Relaxed structures: ZrTi7C4

One point defect at a time was put into ZrTi7C4: C vacancy (site 1 of 3); Ti vacancy (site 3 of 5). The perfect cell has 36 atoms. Its lattice was held, and the atoms relaxed.

A neutral C vacancy (site 1 of 3) in ZrTi7C4 (Pm), 36-atom cell, relaxed in r2SCAN:
35
Lattice="-5.2093 6.2281 -0.018 -1.8605 -6.2281 5.0565 3.3488 6.2281 5.0745" pbc="T T T"
Ti -1.849 3.126 1.203
Ti -4.327 4.585 1.239
Zr -1.689 0.004 1.306
C -3.507 3.107 2.529
Ti -2.801 -1.554 3.78
Ti 0.006 -0.001 3.828
Ti -2.801 1.544 3.778
Ti -5.229 3.114 3.756
Ti -0.012 3.098 3.768
Ti -2.729 4.579 3.823
Ti 2.408 4.67 3.757
Ti -2.729 7.872 3.815
Ti -5.251 0 3.899
Ti -0.05 6.227 3.89
C -4.502 -1.583 5.033
C -4.506 1.583 5.031
C 0.722 1.581 5.011
C -4.495 4.647 4.994
C 0.714 4.641 5.033
C 0.709 7.817 5.036
Ti -3.712 3.116 6.247
Ti -0.924 -1.572 6.34
Ti -6.186 1.645 6.288
Ti -0.923 1.581 6.331
Ti 1.512 3.102 6.254
Zr -3.565 6.224 6.325
Zr -3.607 0 6.397
Ti -0.914 4.631 6.36
Ti -0.914 7.819 6.376
C -0.265 0.008 7.604
C -5.38 3.121 7.564
C -0.166 3.114 7.591
C -0.269 6.221 7.619
Ti 0.547 1.568 8.824
Ti -1.891 3.129 8.847

A neutral C vacancy (site 1 of 3) in ZrTi7C4 (Pm), 36-atom cell, relaxed in PBEsol:
35
Lattice="-5.1616 6.1754 -0.0146 -1.8467 -6.1754 5.0143 3.3149 6.1754 5.0288" pbc="T T T"
Ti -1.827 3.098 1.198
Ti -4.291 4.545 1.227
Zr -1.68 0.002 1.293
C -3.477 3.084 2.509
Ti -2.77 -1.542 3.75
Ti -2.77 1.533 3.747
Ti -5.192 3.088 3.727
Ti -0.024 3.075 3.735
Ti 2.393 4.629 3.727
Ti -0.012 -0.001 3.804
Ti -2.704 4.545 3.791
Ti -0.055 6.174 3.849
Ti -2.704 7.804 3.785
Ti -5.21 0 3.86
C -4.462 -1.57 4.993
C -4.463 1.57 4.99
C 0.715 1.568 4.97
C -4.453 4.607 4.957
C 0.707 4.6 4.99
C 0.703 7.751 4.993
Ti -6.136 1.633 6.233
Ti -3.675 3.09 6.201
Ti 1.499 3.077 6.207
Ti -0.928 -1.559 6.285
Zr -3.576 0 6.341
Ti -0.926 1.566 6.277
Ti -0.92 4.592 6.302
Zr -3.534 6.173 6.276
Ti -0.919 7.753 6.317
C -0.259 0.006 7.542
C -5.335 3.092 7.504
C -0.168 3.087 7.527
C -0.266 6.169 7.554
Ti 0.546 1.554 8.751
Ti -1.885 3.1 8.769

A neutral Ti vacancy (site 3 of 5) in ZrTi7C4 (Pm), 36-atom cell, relaxed in r2SCAN:
35
Lattice="-5.2093 6.2281 -0.018 -1.8605 -6.2281 5.0565 3.3488 6.2281 5.0745" pbc="T T T"
Ti -1.82 3.092 1.199
Ti -4.283 4.534 1.217
Zr -1.669 -0.008 1.304
C -3.759 6.127 2.431
C -3.501 3.089 2.525
Ti -5.241 3.106 3.746
Ti -2.822 4.652 3.737
Ti -2.781 -1.553 3.772
Ti -2.796 1.552 3.786
Ti 0.035 3.085 3.77
Ti -5.24 -0.013 3.868
Ti 0.003 0.071 3.877
Ti 0.002 6.217 3.897
C -4.469 -1.591 5.029
C -4.518 1.602 5.042
C 0.749 4.615 5.026
C -4.505 4.678 4.989
C 0.713 7.796 5.038
C 0.624 1.617 5.091
Ti -3.71 3.155 6.228
Ti -0.938 -1.515 6.326
Ti 1.501 3.101 6.273
Zr -3.57 6.265 6.312
Zr -3.644 0.018 6.395
Ti -6.118 1.62 6.4
Ti -0.966 1.585 6.42
Ti -0.909 4.653 6.363
Ti -0.894 7.788 6.369
C -0.184 -3.034 7.527
C -0.219 0.005 7.621
C -0.156 3.117 7.609
C -0.237 6.221 7.625
Ti 0.574 -1.57 8.808
Ti 0.574 1.565 8.857
Ti -1.875 3.106 8.854

A neutral Ti vacancy (site 3 of 5) in ZrTi7C4 (Pm), 36-atom cell, relaxed in PBEsol:
35
Lattice="-5.1616 6.1754 -0.0146 -1.8467 -6.1754 5.0143 3.3149 6.1754 5.0288" pbc="T T T"
Ti -1.803 3.071 1.196
Ti -4.252 4.512 1.215
Zr -1.662 -0.009 1.292
Ti -4.227 7.774 1.334
C -3.698 6.085 2.433
C -3.474 3.067 2.504
Ti -2.754 -1.539 3.742
Ti -5.203 3.082 3.718
Ti 0.019 3.062 3.735
Ti -2.79 4.618 3.712
Ti 2.414 4.615 3.724
Ti -5.203 -0.011 3.834
Ti -0.009 0.064 3.839
Ti -2.77 1.54 3.753
Ti -0.011 6.166 3.858
C -4.433 -1.576 4.989
C -4.478 1.587 4.999
C 0.63 1.601 5.039
C -4.465 4.632 4.953
C 0.737 4.58 4.983
C 0.709 7.734 4.995
Ti -3.676 3.121 6.187
Ti 1.49 3.076 6.219
Ti -0.939 -1.509 6.273
Zr -3.604 0.02 6.34
Ti -0.912 4.606 6.306
Zr -3.537 6.208 6.258
Ti -0.902 7.728 6.305
Ti -0.962 1.572 6.353
C -0.18 -3.022 7.475
C -0.157 3.089 7.544
C -0.221 0.005 7.555
C -0.244 6.171 7.556
Ti 0.571 1.55 8.777
Ti -1.872 3.078 8.775
